Relaxed structures: RuAs2

In RuAs2, one As atom in 16 was replaced by Si, Se or Sn. All runs used one cell of 24 atoms, in which the atoms and the lattice relaxed.

Si substituting for As in RuAs2 (Pnnm), 1 in 16, relaxed in PBEsol (VASP):
24
Lattice="-5.4538 -0.0094 -5.9085 5.4538 0.0094 -5.9085 5.443 -6.1393 0" pbc="T T T"
As 3.624 -5.388 -10.34
Ru 2.726 -3.071 -10.34
As 1.784 -0.823 -10.34
Ru 5.459 -6.135 -8.861
As 0.932 -3.9 -8.864
As 4.518 -2.238 -8.864
As 3.655 -5.31 -7.393
Ru 2.725 -3.066 -7.385
As 1.798 -0.819 -7.339
Ru 0.005 -6.144 -5.91
Ru 5.438 -6.136 -5.91
As 0.935 -3.896 -5.905
As 6.386 -3.891 -5.907
As -0.936 -2.248 -5.907
As 4.514 -2.227 -5.905
As 3.66 -5.336 -4.431
Ru 2.721 -3.044 -4.431
Si 1.741 -0.836 -4.431
Ru 5.438 -6.136 -2.952
As 0.935 -3.896 -2.958
As 4.514 -2.227 -2.958
As 3.655 -5.31 -1.47
Ru 2.725 -3.066 -1.478
As 1.798 -0.819 -1.523

Si substituting for As in RuAs2 (Pnnm), 1 in 16, relaxed in r2SCAN+rVV10 (VASP):
24
Lattice="-5.4483 -0.0082 -5.9605 5.4483 0.0082 -5.9605 5.439 -6.1691 0" pbc="T T T"
As 3.622 -5.421 -10.431
Ru 2.722 -3.085 -10.431
As 1.785 -0.816 -10.431
Ru 5.455 -6.165 -8.94
As 0.926 -3.908 -8.942
As 4.516 -2.26 -8.942
As 3.65 -5.344 -7.459
Ru 2.722 -3.081 -7.45
As 1.799 -0.815 -7.404
Ru 0.006 -6.173 -5.961
Ru 5.434 -6.168 -5.963
As 0.933 -3.904 -5.956
As 6.375 -3.9 -5.959
As -0.933 -2.268 -5.959
As 4.512 -2.249 -5.958
As 3.658 -5.374 -4.47
Ru 2.721 -3.058 -4.47
Si 1.746 -0.827 -4.47
Ru 5.434 -6.168 -2.978
As 0.933 -3.904 -2.985
As 4.512 -2.249 -2.983
As 3.65 -5.344 -1.482
Ru 2.722 -3.081 -1.49
As 1.799 -0.815 -1.536

Si substituting for As in RuAs2 (Pnnm), 1 in 16, relaxed in PBE (CP2K):
24
Lattice="-5.5262 -0.0105 -6.0038 5.5262 0.0105 -6.0038 5.5143 -6.2273 0" pbc="T T T"
As 3.665 -5.473 -10.507
Ru 2.762 -3.113 -10.507
As 1.808 -0.832 -10.507
Ru 5.529 -6.223 -9.005
As 0.945 -3.956 -9.008
As 4.578 -2.271 -9.007
As 3.703 -5.387 -7.511
Ru 2.76 -3.11 -7.503
As 1.823 -0.829 -7.459
Ru 0.003 -6.234 -6.005
As 0.946 -3.95 -6
As 6.471 -3.945 -6.001
As -0.949 -2.282 -6.003
As 4.574 -2.259 -6.001
Ru 0 0 -6.002
As 3.711 -5.412 -4.503
Ru 2.753 -3.075 -4.503
Si 1.758 -0.852 -4.503
As 0.946 -3.95 -3.006
As 4.574 -2.259 -3.005
Ru 0 0 -3.003
As 3.703 -5.387 -1.495
Ru 2.76 -3.11 -1.502
As 1.823 -0.829 -1.546

Se substituting for As in RuAs2 (Pnnm), 1 in 16, relaxed in PBEsol (VASP):
24
Lattice="-5.4315 -0.0036 -5.9657 5.4315 0.0036 -5.9657 5.4274 -6.1563 0" pbc="T T T"
As 3.698 -5.273 -10.44
Ru 2.708 -3.086 -10.44
As 1.78 -0.831 -10.44
Ru -0.016 -0.005 -8.952
As 0.925 -3.911 -8.942
As 4.496 -2.247 -8.943
Ru 2.711 -3.081 -7.457
As 1.785 -0.837 -7.498
As 3.64 -5.33 -7.446
As 0.922 -3.914 -5.97
As 6.356 -3.907 -5.972
As -0.935 -2.251 -5.971
As 4.498 -2.254 -5.971
Ru 0.013 -0.006 -5.967
Ru 5.416 -0.001 -5.962
As 3.639 -5.318 -4.474
Ru 2.706 -3.081 -4.474
Se 1.79 -0.803 -4.474
As 0.922 -3.914 -2.979
As 4.498 -2.254 -2.977
Ru 0.013 -0.006 -2.981
As 3.64 -5.33 -1.502
Ru 2.711 -3.081 -1.492
As 1.785 -0.837 -1.451

Se substituting for As in RuAs2 (Pnnm), 1 in 16, relaxed in r2SCAN+rVV10 (VASP):
24
Lattice="-5.4281 -0.003 -6.0229 5.4281 0.003 -6.0229 5.4247 -6.1808 0" pbc="T T T"
As 3.695 -5.305 -10.54
Ru 2.708 -3.099 -10.54
As 1.782 -0.824 -10.54
As 0.923 -3.916 -9.027
As 4.497 -2.266 -9.028
Ru -0.016 -0.004 -9.038
As 1.786 -0.83 -7.573
As 3.635 -5.361 -7.518
Ru 2.71 -3.093 -7.529
As 0.921 -3.919 -6.027
As 6.351 -3.913 -6.03
As -0.931 -2.269 -6.029
As 4.498 -2.273 -6.028
Ru 0.012 -0.005 -6.034
Ru 5.412 -0.001 -6.019
As 3.636 -5.349 -4.517
Ru 2.708 -3.099 -4.517
Se 1.788 -0.794 -4.517
As 0.921 -3.919 -3.007
As 4.498 -2.273 -3.006
Ru 0.012 -0.005 -3
As 3.635 -5.361 -1.516
Ru 2.71 -3.093 -1.506
As 1.786 -0.83 -1.461

Se substituting for As in RuAs2 (Pnnm), 1 in 16, relaxed in PBE (CP2K):
24
Lattice="-5.5068 -0.003 -6.0699 5.5068 0.003 -6.0699 5.5034 -6.2459 0" pbc="T T T"
As 3.755 -5.348 -10.622
Ru 2.746 -3.13 -10.622
As 1.805 -0.841 -10.622
As 0.938 -3.967 -9.096
As 4.559 -2.281 -9.097
Ru -0.016 -0.005 -9.108
As 3.692 -5.408 -7.577
Ru 2.749 -3.126 -7.587
As 1.809 -0.849 -7.632
As 0.936 -3.971 -6.075
As 6.445 -3.964 -6.079
As -0.948 -2.284 -6.078
As 4.56 -2.289 -6.076
Ru 0.013 -0.006 -6.083
Ru 5.491 -0.002 -6.067
As 3.693 -5.397 -4.552
Ru 2.745 -3.129 -4.552
Se 1.812 -0.811 -4.552
As 0.936 -3.971 -3.03
As 4.56 -2.289 -3.029
Ru 0.013 -0.006 -3.022
As 3.692 -5.408 -1.528
Ru 2.749 -3.126 -1.518
As 1.809 -0.849 -1.473

Sn substituting for As in RuAs2 (Pnnm), 1 in 16, relaxed in PBEsol (VASP):
24
Lattice="-5.4973 0.0177 -5.9495 5.4973 -0.0177 -5.9495 5.5175 -6.209 0" pbc="T T T"
As 3.836 -5.287 -10.412
Ru 2.747 -3.114 -10.412
As 1.792 -0.858 -10.412
Ru 5.543 -6.202 -8.927
As 0.937 -3.929 -8.908
As 4.547 -2.265 -8.917
As 3.69 -5.362 -7.47
Ru 2.758 -3.105 -7.439
As 1.791 -0.836 -7.414
Ru 5.432 -6.181 -6.013
As 6.435 -3.946 -5.965
As -0.951 -2.248 -5.957
Ru 0.046 -6.184 -5.946
As 0.98 -3.932 -5.945
As 4.569 -2.279 -5.948
As 3.711 -5.443 -4.462
Ru 2.824 -3.209 -4.462
Sn 1.841 -0.835 -4.462
As 0.98 -3.932 -2.98
As 4.569 -2.279 -2.976
Ru 5.432 -6.181 -2.911
As 3.69 -5.362 -1.455
Ru 2.758 -3.105 -1.485
As 1.791 -0.836 -1.51

Sn substituting for As in RuAs2 (Pnnm), 1 in 16, relaxed in r2SCAN+rVV10 (VASP):
24
Lattice="-5.4954 0.0157 -6.0017 5.4954 -0.0157 -6.0017 5.5133 -6.2296 0" pbc="T T T"
As 3.828 -5.324 -10.503
Ru 2.746 -3.125 -10.503
As 1.797 -0.845 -10.503
Ru 5.542 -6.222 -9.007
As 0.934 -3.932 -8.986
As 4.545 -2.283 -8.994
As 3.686 -5.389 -7.537
Ru 2.756 -3.116 -7.504
As 1.793 -0.826 -7.473
Ru 5.425 -6.202 -6.065
Ru 0.047 -6.206 -5.997
As 0.978 -3.936 -5.998
As 6.429 -3.948 -6.018
As -0.95 -2.267 -6.011
As 4.57 -2.295 -6
As 3.707 -5.468 -4.501
Ru 2.82 -3.211 -4.501
Sn 1.828 -0.838 -4.501
As 0.978 -3.936 -3.005
As 4.57 -2.295 -3.002
Ru 5.425 -6.202 -2.937
As 3.686 -5.389 -1.466
Ru 2.756 -3.116 -1.498
As 1.793 -0.826 -1.53

Sn substituting for As in RuAs2 (Pnnm), 1 in 16, relaxed in PBE (CP2K):
24
Lattice="-5.5751 0.0183 -6.0516 5.5751 -0.0183 -6.0516 5.5961 -6.3017 0" pbc="T T T"
As 3.894 -5.364 -10.59
Ru 2.785 -3.162 -10.59
As 1.819 -0.867 -10.59
Ru 5.621 -6.294 -9.082
As 0.95 -3.986 -9.059
As 4.61 -2.301 -9.069
As 3.742 -5.443 -7.598
Ru 2.796 -3.152 -7.568
As 1.815 -0.847 -7.543
Ru 5.507 -6.273 -6.12
As 6.525 -4.004 -6.07
As -0.965 -2.282 -6.06
As 4.634 -2.316 -6.05
Ru 0.046 -6.276 -6.047
As 0.996 -3.991 -6.047
As 3.769 -5.524 -4.539
Ru 2.864 -3.257 -4.539
Sn 1.871 -0.845 -4.539
Ru 5.507 -6.273 -2.958
As 0.996 -3.991 -3.031
As 4.634 -2.316 -3.027
As 3.742 -5.443 -1.479
Ru 2.796 -3.152 -1.51
As 1.815 -0.847 -1.534
